Relaxed structures: Cu2AlSn

One point defect at a time was put into Cu2AlSn: Al vacancy; Cu-on-Al antisite; Cu-on-Sn antisite. The perfect cell has 32 atoms. Its lattice was held, and the atoms relaxed.

Cu2AlSn (P-6m2), relaxed in PBEsol (GPAW):
{"group": "P-6m2", "cell": {"a": 3.932, "c": 4.957}, "sites": [["Al", "1a", 0, 0, 0], ["Cu", "2i", "2/3", "1/3", 0.2404], ["Sn", "1d", "1/3", "2/3", 0.5]]}

A neutral Al vacancy in Cu2AlSn (P-6m2), 32-atom cell, relaxed in PBEsol (GPAW):
{"group": "P-6m2", "cell": {"a": 7.864, "c": 9.913}, "sites": [["Al", "1b", 0, 0, 0.5], ["Al", "3j", 0.0007, 0.5004, 0], ["Al", "3k", 0.0022, 0.5011, 0.5], ["Cu", "2h", "1/3", "2/3", 0.1205], ["Cu", "2h", "1/3", "2/3", 0.3791], ["Cu", "6n", 0.3278, 0.1639, 0.3801], ["Cu", "6n", 0.3434, 0.1717, 0.1206], ["Sn", "2i", "2/3", "1/3", 0.2628], ["Sn", "6n", 0.166, 0.3319, 0.2458]]}

A neutral Cu-on-Al antisite in Cu2AlSn (P-6m2), 32-atom cell, relaxed in PBEsol (GPAW):
{"group": "P-6m2", "cell": {"a": 7.864, "c": 9.913}, "sites": [["Al", "1b", 0, 0, 0.5], ["Al", "3j", 0.5001, 0.0002, 0], ["Al", "3k", 0.5006, 0.0011, 0.5], ["Cu", "1a", 0, 0, 0], ["Cu", "2h", "1/3", "2/3", 0.1204], ["Cu", "2h", "1/3", "2/3", 0.3801], ["Cu", "6n", 0.332, 0.166, 0.3797], ["Cu", "6n", 0.3333, 0.1666, 0.1198], ["Sn", "2i", "2/3", "1/3", 0.2518], ["Sn", "6n", 0.1662, 0.3325, 0.2477]]}

A neutral Cu-on-Sn antisite in Cu2AlSn (P-6m2), 32-atom cell, relaxed in PBEsol (GPAW):
{"group": "P-6m2", "cell": {"a": 7.864, "c": 9.913}, "sites": [["Al", "2h", "1/3", "2/3", 0.245], ["Al", "6n", 0.3311, 0.1656, 0.2474], ["Cu", "1a", 0, 0, 0], ["Cu", "2i", "2/3", "1/3", 0.1301], ["Cu", "2i", "2/3", "1/3", 0.3695], ["Cu", "6n", 0.1605, 0.3209, 0.1263], ["Cu", "6n", 0.1671, 0.3342, 0.3686], ["Sn", "1b", 0, 0, 0.5], ["Sn", "3j", 0.0012, 0.5006, 0], ["Sn", "3k", 0.5, 0, 0.5]]}
